Relaxed structures: In2Al2NAs3

In In2Al2NAs3, a fraction x of the Al atoms was replaced by Ga. Every composition used one cell of 16 atoms with 4 of these sites, and the atoms and the lattice relaxed.

In4Al3GaN2As6 (Cm), relaxed in PBEsol (VASP):
{"group": "Cm", "cell": {"a": 10.948, "b": 7.975, "c": 7.915, "beta": 90.12}, "sites": [["Al", "2a", 0.4825, 0.5, 0.7967], ["Al", "2a", 0.4842, 0.5, 0.204], ["Al", "2a", 0.485, 0, 0.2043], ["As", "2a", 0.3888, 0, 0.4995], ["As", "2a", 0.3894, 0.5, 0.5001], ["As", "4b", 0.1123, 0.2498, 0.2271], ["As", "4b", 0.1136, 0.2474, 0.7724], ["Ga", "2a", 0.4895, 0, 0.7922], ["In", "4b", 0.2383, 0.2501, 0.4996], ["In", "4b", 0.2855, 0.2482, 0.001], ["N", "2a", 0.3903, 0, 0.0026], ["N", "2a", 0.3911, 0.5, 0.0006]]}

In2AlGaNAs3 (Aem2), relaxed in r2SCAN (VASP):
{"group": "Aem2", "cell": {"a": 7.922, "b": 7.972, "c": 11.043}, "sites": [["Al", "4c", 0.2041, 0.25, 0.7338], ["As", "4c", 0.4984, 0.25, 0.6373], ["As", "8d", 0.2276, 0.0027, 0.8631], ["Ga", "4c", 0.2094, 0.25, 0.2395], ["In", "4a", 0, 0, 0.0349], ["In", "4b", 0.5, 0, 0.4879], ["N", "4c", 0.003, 0.25, 0.6404]]}

In2AlGaNAs3 (Aem2), relaxed in PBEsol (VASP):
{"group": "Aem2", "cell": {"a": 7.912, "b": 7.957, "c": 11.009}, "sites": [["Al", "4c", 0.2038, 0.25, 0.7329], ["As", "4c", 0.4993, 0.25, 0.6383], ["As", "8d", 0.2274, 0.0025, 0.8633], ["Ga", "4c", 0.208, 0.25, 0.2392], ["In", "4a", 0, 0, 0.0353], ["In", "4b", 0.5, 0, 0.4881], ["N", "4c", 0.0019, 0.25, 0.6394]]}

In4AlGa3N2As6 (Cm), relaxed in PBEsol (VASP):
{"group": "Cm", "cell": {"a": 11.048, "b": 7.946, "c": 7.917, "beta": 90.11}, "sites": [["Al", "2a", 0.483, 0.5, 0.204], ["As", "2a", 0.3872, 0, 0.5001], ["As", "2a", 0.3879, 0.5, 0.4995], ["As", "4b", 0.1132, 0.2476, 0.2268], ["As", "4b", 0.1144, 0.2502, 0.7727], ["Ga", "2a", 0.4872, 0, 0.7922], ["Ga", "2a", 0.4875, 0.5, 0.7925], ["Ga", "2a", 0.4891, 0, 0.2084], ["In", "4b", 0.2375, 0.2502, 0.4996], ["In", "4b", 0.2856, 0.2489, 0.001], ["N", "2a", 0.3879, 0, 0.0006], ["N", "2a", 0.389, 0.5, 0.0026]]}

In2Ga2NAs3 (Pmm2), relaxed in r2SCAN (VASP):
{"group": "Pmm2", "cell": {"a": 3.98, "b": 7.942, "c": 5.557}, "sites": [["As", "1d", 0.5, 0.5, 0.7283], ["As", "2g", 0, 0.2274, 0.2718], ["Ga", "2h", 0.5, 0.209, 0.5244], ["In", "1a", 0, 0, 0.9296], ["In", "1b", 0, 0.5, 0.0255], ["N", "1c", 0.5, 0, 0.7242]]}

In2Ga2NAs3 (Pmm2), relaxed in PBEsol (VASP):
{"group": "Pmm2", "cell": {"a": 3.966, "b": 7.921, "c": 5.548}, "sites": [["As", "1d", 0.5, 0.5, 0.7261], ["As", "2g", 0, 0.2271, 0.2716], ["Ga", "2h", 0.5, 0.2079, 0.5255], ["In", "1a", 0, 0, 0.929], ["In", "1b", 0, 0.5, 0.0256], ["N", "1c", 0.5, 0, 0.7252]]}
